Crystal record: NaCuIn2I8 (P3m1)

This crystal was built from AgInBr4 (P3m1; itself made from CdBr2 by substitution) by replacing Ag by Na, then replacing Br by I, then making a 1 + 1 superlattice of Na and Cu (0001) planes.

How was it computed?
Structure relaxed by PBE+D3(BJ) in the program VASP.

Computing times, on virtual CPUs of a shared Intel Xeon (Granite Rapids) server
Method | k-points | One run
PBE+D3(BJ) (VASP) | 9×9×1 | not given
r2SCAN+D3(BJ) (GPAW) | 9×9×1 | 36 min on 8 CPUs
HSEsol (our DFT code) | 5×5×1 | not given
One run is the wall time to compute the 12-atom cell from scratch, at fixed geometry with those k-points, plus any analysis of its bands, orbitals and charges, which differs between methods.

A machine-learned potential finds that this structure, once disturbed, distorts and gains at least 5 meV per atom. The density of states is a broadened average over interpolated bands, and can be 20% or more from the value at the Fermi level itself. The formation energy's elemental references include the I2 molecule. The spins were started parallel, and another order may lie lower.

Where are the atoms?
The crystal is trigonal, P3m1 (No. 156), with a = 4.168 Å, c = 26.327 Å. Its sites are I 1c (2/3, 1/3, 0.3813), 1c (2/3, 1/3, 0.8616), 1c (2/3, 1/3, 0.1241), 1c (2/3, 1/3, 0.6078), 1b (1/3, 2/3, 0.0123), 1b (1/3, 2/3, 0.4943), 1a (0, 0, 0.2671), 1a (0, 0, 0.7510); Cu 1a (0, 0, 0.4379); Na 1a (0, 0, 0.9373); In 1b (1/3, 2/3, 0.1949), 1b (1/3, 2/3, 0.6804).

What does the calculation predict?
Property | PBE+D3(BJ)
Formation energy (eV/atom) | −0.673
Spin moment per atom (μB) | 0.02
Volume per atom (Å³) | 33.01
Density of states within 0.4 eV of E_F (states/eV per atom) | 0.75

It has no band gap in PBE+D3(BJ), and the states at the Fermi level are mainly I p.